Relaxed structures: W4S3Te5

A uniaxial stress strained W4S3Te5 along [010]. Positive strain is tensile. Indices refer to the conventional cell of the ordered crystal (Pm). The atoms and the rest of the lattice relaxed, so that the only stress is the imposed one.

W4S3Te5 (Pm), -1% uniaxial strain along [010], relaxed in r2SCAN+D3(BJ) (VASP):
{"group": "Pm", "cell": {"a": 6.016, "b": 3.324, "c": 14.339, "beta": 94.97}, "sites": [["S", "1a", 0.5932, 0, 0.9078], ["S", "1b", 0.3714, 0.5, 0.4112], ["S", "1b", 0.7514, 0.5, 0.608], ["Te", "1a", 0.2606, 0, 0.6086], ["Te", "1a", 0.2985, 0, 0.1347], ["Te", "1a", 0.8662, 0, 0.3432], ["Te", "1b", 0.0738, 0.5, 0.8399], ["Te", "1b", 0.7847, 0.5, 0.0999], ["W", "1a", 0.623, 0, 0.4959], ["W", "1a", 0.999, 0, 0.982], ["W", "1b", 0.3807, 0.5, 0.993], ["W", "1b", 0.9974, 0.5, 0.4852]]}

W4S3Te5 (Pm), -1% uniaxial strain along [010], relaxed in rev-vdW-DF2 (VASP):
{"group": "Pm", "cell": {"a": 6.023, "b": 3.326, "c": 14.347, "beta": 95.17}, "sites": [["S", "1a", 0.5951, 0, 0.9077], ["S", "1b", 0.3679, 0.5, 0.4103], ["S", "1b", 0.7512, 0.5, 0.6089], ["Te", "1a", 0.2601, 0, 0.6092], ["Te", "1a", 0.3008, 0, 0.1367], ["Te", "1a", 0.8619, 0, 0.3413], ["Te", "1b", 0.0753, 0.5, 0.8385], ["Te", "1b", 0.7879, 0.5, 0.101], ["W", "1a", 0.0007, 0, 0.982], ["W", "1a", 0.6209, 0, 0.4958], ["W", "1b", 0.3826, 0.5, 0.9934], ["W", "1b", 0.9957, 0.5, 0.4846]]}

W4S3Te5 (Pm), +1% uniaxial strain along [010], relaxed in r2SCAN+D3(BJ) (VASP):
{"group": "Pm", "cell": {"a": 5.995, "b": 3.391, "c": 14.231, "beta": 95.0}, "sites": [["S", "1a", 0.5951, 0, 0.9084], ["S", "1b", 0.3695, 0.5, 0.4114], ["S", "1b", 0.7466, 0.5, 0.608], ["Te", "1a", 0.2553, 0, 0.6083], ["Te", "1a", 0.3035, 0, 0.1351], ["Te", "1a", 0.8638, 0, 0.3428], ["Te", "1b", 0.0759, 0.5, 0.8396], ["Te", "1b", 0.7906, 0.5, 0.0998], ["W", "1a", 0.0024, 0, 0.9817], ["W", "1a", 0.6198, 0, 0.4962], ["W", "1b", 0.3836, 0.5, 0.9933], ["W", "1b", 0.9939, 0.5, 0.4847]]}

W4S3Te5 (Pm), +1% uniaxial strain along [010], relaxed in rev-vdW-DF2 (VASP):
{"group": "Pm", "cell": {"a": 6.001, "b": 3.394, "c": 14.215, "beta": 95.07}, "sites": [["S", "1a", 0.5952, 0, 0.9084], ["S", "1b", 0.3684, 0.5, 0.4103], ["S", "1b", 0.7478, 0.5, 0.6089], ["Te", "1a", 0.256, 0, 0.609], ["Te", "1a", 0.3033, 0, 0.1375], ["Te", "1a", 0.8621, 0, 0.3405], ["Te", "1b", 0.0761, 0.5, 0.8381], ["Te", "1b", 0.7915, 0.5, 0.1012], ["W", "1a", 0.0024, 0, 0.9817], ["W", "1a", 0.6197, 0, 0.4959], ["W", "1b", 0.3834, 0.5, 0.9939], ["W", "1b", 0.9941, 0.5, 0.484]]}

W4S3Te5 (Pm), +2% uniaxial strain along [010], relaxed in r2SCAN+D3(BJ) (VASP):
{"group": "Pm", "cell": {"a": 5.985, "b": 3.425, "c": 14.174, "beta": 95.04}, "sites": [["S", "1a", 0.5966, 0, 0.9089], ["S", "1b", 0.3677, 0.5, 0.4113], ["S", "1b", 0.7439, 0.5, 0.6078], ["Te", "1a", 0.252, 0, 0.608], ["Te", "1a", 0.3069, 0, 0.1355], ["Te", "1a", 0.8617, 0, 0.3425], ["Te", "1b", 0.0773, 0.5, 0.8395], ["Te", "1b", 0.7945, 0.5, 0.0999], ["W", "1a", 0.0047, 0, 0.9817], ["W", "1a", 0.6175, 0, 0.4962], ["W", "1b", 0.3857, 0.5, 0.9936], ["W", "1b", 0.9915, 0.5, 0.4844]]}

W4S3Te5 (Pm), +2% uniaxial strain along [010], relaxed in rev-vdW-DF2 (VASP):
{"group": "Pm", "cell": {"a": 5.991, "b": 3.427, "c": 14.146, "beta": 95.11}, "sites": [["S", "1a", 0.5975, 0, 0.9088], ["S", "1b", 0.3659, 0.5, 0.4103], ["S", "1b", 0.7441, 0.5, 0.609], ["Te", "1a", 0.2519, 0, 0.6089], ["Te", "1a", 0.3074, 0, 0.1379], ["Te", "1a", 0.8593, 0, 0.3402], ["Te", "1b", 0.0782, 0.5, 0.8378], ["Te", "1b", 0.7962, 0.5, 0.1013], ["W", "1a", 0.0056, 0, 0.9816], ["W", "1a", 0.6167, 0, 0.496], ["W", "1b", 0.3862, 0.5, 0.9941], ["W", "1b", 0.9909, 0.5, 0.4837]]}

W4S3Te5 (Pm), +2% uniaxial strain along [010], other dimensions held, relaxed in r2SCAN+D3(BJ) (VASP):
{"group": "Pm", "cell": {"a": 6.005, "b": 3.425, "c": 14.287, "beta": 95.04}, "sites": [["S", "1a", 0.5971, 0, 0.9098], ["S", "1b", 0.3674, 0.5, 0.4121], ["S", "1b", 0.7437, 0.5, 0.6069], ["Te", "1a", 0.2516, 0, 0.6071], ["Te", "1a", 0.307, 0, 0.1342], ["Te", "1a", 0.8612, 0, 0.3436], ["Te", "1b", 0.0779, 0.5, 0.8407], ["Te", "1b", 0.7946, 0.5, 0.0991], ["W", "1a", 0.0052, 0, 0.9818], ["W", "1a", 0.6171, 0, 0.4961], ["W", "1b", 0.3862, 0.5, 0.9935], ["W", "1b", 0.9908, 0.5, 0.4844]]}

W4S3Te5 (Pm), +2% uniaxial strain along [010], other dimensions held, relaxed in rev-vdW-DF2 (VASP):
{"group": "Pm", "cell": {"a": 6.012, "b": 3.427, "c": 14.281, "beta": 95.15}, "sites": [["S", "1a", 0.5976, 0, 0.91], ["S", "1b", 0.3658, 0.5, 0.4111], ["S", "1b", 0.7446, 0.5, 0.6076], ["Te", "1a", 0.252, 0, 0.6075], ["Te", "1a", 0.3074, 0, 0.1365], ["Te", "1a", 0.859, 0, 0.3413], ["Te", "1b", 0.0783, 0.5, 0.8394], ["Te", "1b", 0.7961, 0.5, 0.1006], ["W", "1a", 0.0057, 0, 0.9819], ["W", "1a", 0.6167, 0, 0.4957], ["W", "1b", 0.3863, 0.5, 0.9942], ["W", "1b", 0.9906, 0.5, 0.4835]]}
